Relaxed structures: SrZnSbF

One point defect at a time was put into SrZnSbF: Zn-on-Sb antisite; Zn interstitial; O interstitial. The perfect cell has 32 atoms. Its lattice was held, and the atoms relaxed.

A neutral Zn-on-Sb antisite in SrZnSbF (P4/nmm), 32-atom cell, relaxed in r2SCAN:
{"group": "I4mm", "cell": {"a": 8.595, "c": 18.918}, "sites": [["F", "8d", 0, 0.2458, 0.2534], ["F", "8d", 0, 0.2502, 0.7503], ["Sb", "2a", 0, 0, 0.9122], ["Sb", "4b", 0, 0.5, 0.4105], ["Sb", "8c", 0.2479, 0.2479, 0.5864], ["Sr", "2a", 0, 0, 0.1817], ["Sr", "2a", 0, 0, 0.6803], ["Sr", "4b", 0, 0.5, 0.182], ["Sr", "8c", 0.2483, 0.2483, 0.8215], ["Zn", "2a", 0, 0, 0.4236], ["Zn", "8d", 0, 0.2438, 0.4921], ["Zn", "8d", 0, 0.2518, 0.0006]]}

A neutral Zn-on-Sb antisite in SrZnSbF (P4/nmm), 32-atom cell, relaxed in PBEsol:
{"group": "I4mm", "cell": {"a": 8.537, "c": 18.6}, "sites": [["F", "8d", 0, 0.2452, 0.2537], ["F", "8d", 0, 0.2503, 0.7503], ["Sb", "2a", 0, 0, 0.9107], ["Sb", "4b", 0, 0.5, 0.4088], ["Sb", "8c", 0.2476, 0.2476, 0.5872], ["Sr", "2a", 0, 0, 0.1807], ["Sr", "2a", 0, 0, 0.6799], ["Sr", "4b", 0, 0.5, 0.1817], ["Sr", "8c", 0.2483, 0.2483, 0.8224], ["Zn", "2a", 0, 0, 0.4241], ["Zn", "8d", 0, 0.2464, 0.4923], ["Zn", "8d", 0, 0.2516, 0.0001]]}

A neutral Zn interstitial in SrZnSbF (P4/nmm), 32-atom cell, spin-polarized, relaxed in r2SCAN:
{"group": "I4mm", "cell": {"a": 8.595, "c": 18.918}, "sites": [["F", "8d", 0, 0.2459, 0.7486], ["F", "8d", 0, 0.2646, 0.2541], ["Sb", "2a", 0, 0, 0.4016], ["Sb", "2a", 0, 0, 0.9139], ["Sb", "4b", 0, 0.5, 0.407], ["Sb", "8c", 0.2487, 0.2487, 0.5852], ["Sr", "2a", 0, 0, 0.213], ["Sr", "2a", 0, 0, 0.6768], ["Sr", "4b", 0, 0.5, 0.1797], ["Sr", "8c", 0.2425, 0.2425, 0.8212], ["Zn", "2a", 0, 0, 0.0631], ["Zn", "8d", 0, 0.2411, 0.4955], ["Zn", "8d", 0, 0.2702, 0.9983]]}

A neutral Zn interstitial in SrZnSbF (P4/nmm), 32-atom cell, spin-polarized, relaxed in PBEsol:
{"group": "I4mm", "cell": {"a": 8.537, "c": 18.6}, "sites": [["F", "8d", 0, 0.2458, 0.7484], ["F", "8d", 0, 0.2648, 0.2544], ["Sb", "2a", 0, 0, 0.4013], ["Sb", "2a", 0, 0, 0.9124], ["Sb", "4b", 0, 0.5, 0.4051], ["Sb", "8c", 0.2499, 0.2499, 0.0867], ["Sr", "2a", 0, 0, 0.2138], ["Sr", "2a", 0, 0, 0.6758], ["Sr", "4b", 0, 0.5, 0.1791], ["Sr", "8c", 0.2423, 0.2423, 0.8218], ["Zn", "2a", 0, 0, 0.0628], ["Zn", "8d", 0, 0.2422, 0.496], ["Zn", "8d", 0, 0.2707, 0.9975]]}

A neutral O interstitial in SrZnSbF (P4/nmm), 32-atom cell, relaxed in r2SCAN:
33
Lattice="0 8.5952 0 -8.5952 0 0 4.2976 4.2976 9.4588" pbc="T T T"
Zn -4.603 4.475 0.02
Zn -0.023 4.322 0.122
Zn -2.037 6.353 0.081
Sb -4.103 2.286 1.467
Sb -4.251 6.586 1.629
Sb 0.209 2.109 1.651
Sb 0.156 6.525 1.699
Sr -6.377 4.346 3.341
Sr -1.963 8.621 3.292
Sr -2.092 4.332 3.376
Sr -6.362 8.609 3.662
F -4.032 8.626 4.408
F -2.051 2.166 4.628
F -6.437 2.287 4.586
F -4.243 4.338 4.63
F 0.033 4.294 4.676
F 2.128 6.352 4.723
F -2.089 6.467 4.663
F 0.016 8.573 4.799
Sr -4.319 6.581 5.911
Sr -4.293 10.658 5.873
Sr -0.008 6.394 6.013
Sr 0.044 10.732 5.967
O 2.769 8.719 6.239
Sb 2.199 4.067 7.731
Sb -2.153 4.279 7.651
Sb -2.325 8.599 7.75
Sb 2.006 8.359 8.059
Zn 0.004 4.347 9.33
Zn -2.044 6.399 9.345
Zn -4.211 4.265 9.384
Zn 2.398 6.115 9.447
Zn -2.11 10.805 9.378

A neutral O interstitial in SrZnSbF (P4/nmm), 32-atom cell, relaxed in PBEsol:
33
Lattice="0 8.5372 0 -8.5372 0 0 4.2686 4.2686 9.3001" pbc="T T T"
Zn -1.872 1.791 0
Zn -4.581 4.462 0.022
Zn -0.019 4.304 0.138
Zn -2.01 6.313 0.1
Sb -4.072 2.275 1.448
Sb 0.226 2.096 1.649
Sb -4.223 6.562 1.621
Sb 0.181 6.499 1.701
Sr -1.941 8.567 3.221
Sr -6.329 4.318 3.276
Sr -2.073 4.309 3.296
Sr -6.321 8.551 3.61
F -3.999 8.571 4.311
F -2.04 2.155 4.54
F -6.401 2.275 4.515
F -4.211 4.307 4.542
F 0.028 4.264 4.596
F -2.075 6.423 4.578
F 2.106 6.301 4.653
F 0.012 8.514 4.735
Sr -4.293 6.533 5.815
Sr -4.265 10.581 5.777
Sr -0.018 6.344 5.927
Sr 0.026 10.662 5.879
O 2.779 8.648 6.125
Sb -2.164 4.239 7.482
Sb 2.172 4.032 7.584
Sb -2.318 8.531 7.599
Sb 1.984 8.292 7.942
Zn -4.188 4.237 9.226
Zn -0.015 4.323 9.157
Zn -2.026 6.344 9.176
Zn -2.093 10.731 9.21
